Relaxed structures: C40H42

Hydrostatic pressure was applied to C40H42. The atoms and the lattice relaxed at each pressure.

C40H42 (P-1), relaxed in rVV10:
{"group": "P-1", "cell": {"a": 6.287, "b": 9.257, "c": 13.65, "alpha": 100.36, "beta": 100.5, "gamma": 106.83}, "sites": [["C", "2i", 0.0201, 0.8652, 0.5318], ["C", "2i", 0.0229, 0.7242, 0.5608], ["C", "2i", 0.1057, 0.334, 0.3749], ["C", "2i", 0.1202, 0.0521, 0.4267], ["C", "2i", 0.1286, 0.1393, 0.9017], ["C", "2i", 0.1379, 0.9165, 0.4581], ["C", "2i", 0.2341, 0.8932, 0.8903], ["C", "2i", 0.246, 0.2545, 0.3355], ["C", "2i", 0.2516, 0.7741, 0.3137], ["C", "2i", 0.2525, 0.1182, 0.3607], ["C", "2i", 0.2704, 0.8252, 0.4153], ["C", "2i", 0.276, 0.0489, 0.8605], ["C", "2i", 0.2938, 0.6016, 0.1625], ["C", "2i", 0.305, 0.6348, 0.8732], ["C", "2i", 0.3345, 0.4472, 0.7204], ["C", "2i", 0.3699, 0.7949, 0.8472], ["C", "2i", 0.3713, 0.6764, 0.2682], ["C", "2i", 0.3962, 0.501, 0.1172], ["C", "2i", 0.416, 0.5255, 0.8253], ["C", "2i", 0.4393, 0.3499, 0.6743], ["H", "2i", 0.0495, 0.8249, 0.8627], ["H", "2i", 0.0552, 0.9272, 0.1304], ["H", "2i", 0.1044, 0.4429, 0.3552], ["H", "2i", 0.1171, 0.5809, 0.8465], ["H", "2i", 0.1252, 0.6598, 0.5291], ["H", "2i", 0.1275, 0.8006, 0.2589], ["H", "2i", 0.1507, 0.6228, 0.1158], ["H", "2i", 0.1608, 0.1611, 0.9859], ["H", "2i", 0.1641, 0.2523, 0.8818], ["H", "2i", 0.1863, 0.4634, 0.674], ["H", "2i", 0.2393, 0.028, 0.7761], ["H", "2i", 0.2745, 0.9143, 0.9749], ["H", "2i", 0.3306, 0.4428, 0.0357], ["H", "2i", 0.3346, 0.778, 0.7631], ["H", "2i", 0.3488, 0.6529, 0.9573], ["H", "2i", 0.3514, 0.3034, 0.2867], ["H", "2i", 0.3654, 0.0608, 0.332], ["H", "2i", 0.372, 0.2922, 0.5928], ["H", "2i", 0.382, 0.7899, 0.4705], ["H", "2i", 0.4441, 0.1431, 0.1221], ["H", "2i", 0.459, 0.12, 0.8897]]}

C40H42 (P-1), at 1 GPa, relaxed in rVV10:
{"group": "P-1", "cell": {"a": 6.056, "b": 9.213, "c": 13.448, "alpha": 99.88, "beta": 101.23, "gamma": 107.83}, "sites": [["C", "2i", 0.0225, 0.8652, 0.5333], ["C", "2i", 0.0236, 0.7227, 0.5622], ["C", "2i", 0.1125, 0.3382, 0.374], ["C", "2i", 0.1221, 0.1393, 0.9032], ["C", "2i", 0.1226, 0.0532, 0.4252], ["C", "2i", 0.142, 0.9177, 0.4581], ["C", "2i", 0.2322, 0.8944, 0.8906], ["C", "2i", 0.2538, 0.7782, 0.3106], ["C", "2i", 0.2564, 0.2591, 0.3342], ["C", "2i", 0.2605, 0.121, 0.3588], ["C", "2i", 0.2746, 0.0514, 0.8608], ["C", "2i", 0.2755, 0.8265, 0.4141], ["C", "2i", 0.2881, 0.6036, 0.1567], ["C", "2i", 0.3069, 0.6386, 0.8763], ["C", "2i", 0.3291, 0.4485, 0.7223], ["C", "2i", 0.3719, 0.6786, 0.2642], ["C", "2i", 0.3755, 0.7989, 0.8485], ["C", "2i", 0.3887, 0.5003, 0.1116], ["C", "2i", 0.4177, 0.5275, 0.8291], ["C", "2i", 0.4339, 0.3497, 0.6762], ["H", "2i", 0.0388, 0.8231, 0.8618], ["H", "2i", 0.0708, 0.93, 0.1295], ["H", "2i", 0.1098, 0.5835, 0.8495], ["H", "2i", 0.1142, 0.4487, 0.3548], ["H", "2i", 0.1269, 0.8072, 0.2553], ["H", "2i", 0.1293, 0.659, 0.5304], ["H", "2i", 0.1411, 0.6263, 0.1084], ["H", "2i", 0.1577, 0.2536, 0.8834], ["H", "2i", 0.1589, 0.1606, 0.9888], ["H", "2i", 0.177, 0.4662, 0.6743], ["H", "2i", 0.2337, 0.031, 0.775], ["H", "2i", 0.2754, 0.9153, 0.9765], ["H", "2i", 0.3176, 0.441, 0.0288], ["H", "2i", 0.3362, 0.7811, 0.7629], ["H", "2i", 0.3557, 0.6589, 0.9619], ["H", "2i", 0.3636, 0.2929, 0.5932], ["H", "2i", 0.3666, 0.3098, 0.2855], ["H", "2i", 0.3775, 0.0648, 0.3301], ["H", "2i", 0.388, 0.7875, 0.4695], ["H", "2i", 0.4295, 0.136, 0.1201], ["H", "2i", 0.4665, 0.1251, 0.8907]]}
